Relaxed structures: Mg4IrNiIn2

In Mg4IrNiIn2, every Ni atom was replaced by Cu, Pd or Au. Each began in the structure of Mg4IrNiIn2, and the atoms and the lattice relaxed within its symmetry.

Mg4IrNiIn2 (P-6m2), relaxed in SG4 (VASP):
{"group": "P-6m2", "cell": {"a": 4.547, "c": 8.352}, "sites": [["In", "1e", "2/3", "1/3", 0], ["In", "1f", "2/3", "1/3", 0.5], ["Ir", "1d", "1/3", "2/3", 0.5], ["Mg", "2g", 0, 0, 0.3276], ["Mg", "2h", "1/3", "2/3", 0.1744], ["Ni", "1a", 0, 0, 0]]}

Mg4IrNiIn2 (P-6m2), relaxed in HSE12s (our DFT code):
{"group": "P-6m2", "cell": {"a": 4.566, "c": 8.35}, "sites": [["In", "1e", "2/3", "1/3", 0], ["In", "1f", "2/3", "1/3", 0.5], ["Ir", "1d", "1/3", "2/3", 0.5], ["Mg", "2g", 0, 0, 0.328], ["Mg", "2h", "1/3", "2/3", 0.1753], ["Ni", "1a", 0, 0, 0]]}

Mg4IrCuIn2 (P-6m2), relaxed in PBEsol (our DFT code):
{"group": "P-6m2", "cell": {"a": 4.562, "c": 8.481}, "sites": [["Cu", "1a", 0, 0, 0], ["In", "1e", "2/3", "1/3", 0], ["In", "1f", "2/3", "1/3", 0.5], ["Ir", "1d", "1/3", "2/3", 0.5], ["Mg", "2g", 0, 0, 0.3331], ["Mg", "2h", "1/3", "2/3", 0.1795]]}

Mg4IrCuIn2 (P-6m2), relaxed in SG4 (VASP):
{"group": "P-6m2", "cell": {"a": 4.565, "c": 8.472}, "sites": [["Cu", "1a", 0, 0, 0], ["In", "1e", "2/3", "1/3", 0], ["In", "1f", "2/3", "1/3", 0.5], ["Ir", "1d", "1/3", "2/3", 0.5], ["Mg", "2g", 0, 0, 0.3331], ["Mg", "2h", "1/3", "2/3", 0.1796]]}

Mg4IrCuIn2 (P-6m2), relaxed in r2SCAN+rVV10 (our DFT code):
{"group": "P-6m2", "cell": {"a": 4.566, "c": 8.483}, "sites": [["Cu", "1a", 0, 0, 0], ["In", "1e", "2/3", "1/3", 0], ["In", "1f", "2/3", "1/3", 0.5], ["Ir", "1d", "1/3", "2/3", 0.5], ["Mg", "2g", 0, 0, 0.3336], ["Mg", "2h", "1/3", "2/3", 0.1791]]}

Mg4IrCuIn2 (P-6m2), relaxed in HSE06 (our DFT code):
{"group": "P-6m2", "cell": {"a": 4.596, "c": 8.52}, "sites": [["Cu", "1a", 0, 0, 0], ["In", "1e", "2/3", "1/3", 0], ["In", "1f", "2/3", "1/3", 0.5], ["Ir", "1d", "1/3", "2/3", 0.5], ["Mg", "2g", 0, 0, 0.3347], ["Mg", "2h", "1/3", "2/3", 0.1812]]}

Mg4IrCuIn2 (P-6m2), relaxed in HSE12s (our DFT code):
{"group": "P-6m2", "cell": {"a": 4.6, "c": 8.511}, "sites": [["Cu", "1a", 0, 0, 0], ["In", "1e", "2/3", "1/3", 0], ["In", "1f", "2/3", "1/3", 0.5], ["Ir", "1d", "1/3", "2/3", 0.5], ["Mg", "2g", 0, 0, 0.3357], ["Mg", "2h", "1/3", "2/3", 0.1821]]}

Mg4IrPdIn2 (P-6m2), relaxed in SG4 (VASP):
{"group": "P-6m2", "cell": {"a": 4.604, "c": 8.412}, "sites": [["In", "1e", "2/3", "1/3", 0], ["In", "1f", "2/3", "1/3", 0.5], ["Ir", "1d", "1/3", "2/3", 0.5], ["Mg", "2g", 0, 0, 0.3315], ["Mg", "2h", "1/3", "2/3", 0.1775], ["Pd", "1a", 0, 0, 0]]}

Mg4IrPdIn2 (P-6m2), relaxed in r2SCAN+rVV10 (our DFT code):
{"group": "P-6m2", "cell": {"a": 4.609, "c": 8.413}, "sites": [["In", "1e", "2/3", "1/3", 0], ["In", "1f", "2/3", "1/3", 0.5], ["Ir", "1d", "1/3", "2/3", 0.5], ["Mg", "2g", 0, 0, 0.332], ["Mg", "2h", "1/3", "2/3", 0.1773], ["Pd", "1a", 0, 0, 0]]}

Mg4IrPdIn2 (P-6m2), relaxed in HSE12s (our DFT code):
{"group": "P-6m2", "cell": {"a": 4.63, "c": 8.408}, "sites": [["In", "1e", "2/3", "1/3", 0], ["In", "1f", "2/3", "1/3", 0.5], ["Ir", "1d", "1/3", "2/3", 0.5], ["Mg", "2g", 0, 0, 0.3323], ["Mg", "2h", "1/3", "2/3", 0.1788], ["Pd", "1a", 0, 0, 0]]}

Mg4IrAuIn2 (P-6m2), relaxed in SG4 (VASP):
{"group": "P-6m2", "cell": {"a": 4.627, "c": 8.526}, "sites": [["Au", "1a", 0, 0, 0], ["In", "1e", "2/3", "1/3", 0], ["In", "1f", "2/3", "1/3", 0.5], ["Ir", "1d", "1/3", "2/3", 0.5], ["Mg", "2g", 0, 0, 0.3359], ["Mg", "2h", "1/3", "2/3", 0.1834]]}

Mg4IrAuIn2 (P-6m2), relaxed in r2SCAN+rVV10 (our DFT code):
{"group": "P-6m2", "cell": {"a": 4.63, "c": 8.535}, "sites": [["Au", "1a", 0, 0, 0], ["In", "1e", "2/3", "1/3", 0], ["In", "1f", "2/3", "1/3", 0.5], ["Ir", "1d", "1/3", "2/3", 0.5], ["Mg", "2g", 0, 0, 0.3365], ["Mg", "2h", "1/3", "2/3", 0.1835]]}

Mg4IrAuIn2 (P-6m2), relaxed in HSE12s (our DFT code):
{"group": "P-6m2", "cell": {"a": 4.655, "c": 8.528}, "sites": [["Au", "1a", 0, 0, 0], ["In", "1e", "2/3", "1/3", 0], ["In", "1f", "2/3", "1/3", 0.5], ["Ir", "1d", "1/3", "2/3", 0.5], ["Mg", "2g", 0, 0, 0.3364], ["Mg", "2h", "1/3", "2/3", 0.1847]]}

Mg4IrPdIn2 (P-6m2), held on the lattice of Mg4IrNiIn2, relaxed in r2SCAN (our DFT code):
{"group": "P-6m2", "cell": {"a": 4.56, "c": 8.394}, "sites": [["In", "1e", "2/3", "1/3", 0], ["In", "1f", "2/3", "1/3", 0.5], ["Ir", "1d", "1/3", "2/3", 0.5], ["Mg", "2g", 0, 0, 0.3319], ["Mg", "2h", "1/3", "2/3", 0.1772], ["Pd", "1a", 0, 0, 0]]}

Mg4IrPdIn2 (P-6m2), held on the lattice of Mg4IrNiIn2, relaxed in PBEsol (our DFT code):
{"group": "P-6m2", "cell": {"a": 4.544, "c": 8.357}, "sites": [["In", "1e", "2/3", "1/3", 0], ["In", "1f", "2/3", "1/3", 0.5], ["Ir", "1d", "1/3", "2/3", 0.5], ["Mg", "2g", 0, 0, 0.3311], ["Mg", "2h", "1/3", "2/3", 0.177], ["Pd", "1a", 0, 0, 0]]}

Mg4IrPdIn2 (P-6m2), held on the lattice of Mg4IrNiIn2, relaxed in SG4 (VASP):
{"group": "P-6m2", "cell": {"a": 4.547, "c": 8.352}, "sites": [["In", "1e", "2/3", "1/3", 0], ["In", "1f", "2/3", "1/3", 0.5], ["Ir", "1d", "1/3", "2/3", 0.5], ["Mg", "2g", 0, 0, 0.3311], ["Mg", "2h", "1/3", "2/3", 0.177], ["Pd", "1a", 0, 0, 0]]}

Mg4IrPdIn2 (P-6m2), held on the lattice of Mg4IrNiIn2, relaxed in r2SCAN+rVV10 (our DFT code):
{"group": "P-6m2", "cell": {"a": 4.549, "c": 8.355}, "sites": [["In", "1e", "2/3", "1/3", 0], ["In", "1f", "2/3", "1/3", 0.5], ["Ir", "1d", "1/3", "2/3", 0.5], ["Mg", "2g", 0, 0, 0.3316], ["Mg", "2h", "1/3", "2/3", 0.1769], ["Pd", "1a", 0, 0, 0]]}

Mg4IrPdIn2 (P-6m2), held on the lattice of Mg4IrNiIn2, relaxed in HSE06 (our DFT code):
{"group": "P-6m2", "cell": {"a": 4.568, "c": 8.374}, "sites": [["In", "1e", "2/3", "1/3", 0], ["In", "1f", "2/3", "1/3", 0.5], ["Ir", "1d", "1/3", "2/3", 0.5], ["Mg", "2g", 0, 0, 0.3313], ["Mg", "2h", "1/3", "2/3", 0.1775], ["Pd", "1a", 0, 0, 0]]}

Mg4IrPdIn2 (P-6m2), held on the lattice of Mg4IrNiIn2, relaxed in HSE12s (our DFT code):
{"group": "P-6m2", "cell": {"a": 4.566, "c": 8.351}, "sites": [["In", "1e", "2/3", "1/3", 0], ["In", "1f", "2/3", "1/3", 0.5], ["Ir", "1d", "1/3", "2/3", 0.5], ["Mg", "2g", 0, 0, 0.3316], ["Mg", "2h", "1/3", "2/3", 0.1779], ["Pd", "1a", 0, 0, 0]]}
